Monoclinic LaLuNb2O8 from first principles

LaLuNb2O8 was built from LaYNb2O8 (C2; itself made from LaNbO4 by substitution) by replacing Y by Lu.

Method
LDA: plane-wave DFT (our DFT code), gave the structure
HSE06@PBE: hybrid DFT (GPAW), at the LDA geometry
MACE-MPA-0+D3(BJ): machine-learned potential, relaxed for itself

Computing times, on virtual CPUs of a shared Intel Xeon (Granite Rapids) server
Method | k-points | One run
LDA (our DFT code) | 6×6×7 | 3.8 min on 1 CPU
r2SCAN (our DFT code) | 6×6×7 | 4.3 min on 1 CPU
HSE06@PBE (GPAW) | 3×3×4 | not given
MACE-MPA-0+D3(BJ) | n/a | under 1 s on 1 CPU
One run is the wall time to compute the 12-atom cell from scratch, at fixed geometry with those k-points, plus any analysis of its bands, orbitals and charges, which differs between methods.

The HSE06@PBE k-mesh misses a band edge, which was reached by a step of 0.09 eV along the LDA bands.

Structure
data_LaLuNb2O8
_symmetry_space_group_name_H-M 'C2'
_symmetry_Int_Tables_number 5
_cell_length_a 7.004
_cell_length_b 10.936
_cell_length_c 5.05
_cell_angle_alpha 90
_cell_angle_beta 130.58
_cell_angle_gamma 90
loop_
_atom_site_label
_atom_site_fract_x
_atom_site_fract_y
_atom_site_fract_z
O1 0.2564 0.4725 0.5492
O2 0.2628 0.534 0.0375
O3 0.3602 0.2872 0.1088
O4 0.1704 0.2061 0.4301
Lu1 0 0.6305 0.5
Nb1 0 0.8989 0
Nb2 0 0.1024 0.5
La1 0 0.3688 0

Stability
At 0 K, MACE-MPA-0+D3(BJ) finds no imaginary vibration in a supercell of 24 atoms.

Properties
Band gap (eV): LDA gives 3.49, HSE06@PBE gives 5.54
Formation energy (eV/atom): LDA gives −3.464, MACE-MPA-0+D3(BJ) gives −3.307
Volume per atom (Å³): LDA gives 12.24, MACE-MPA-0+D3(BJ) gives 12.91
Bulk modulus (GPa): MACE-MPA-0+D3(BJ) gives 137

In LDA the gap is indirect; the valence edge is mainly O p; the conduction edge is mainly Nb d.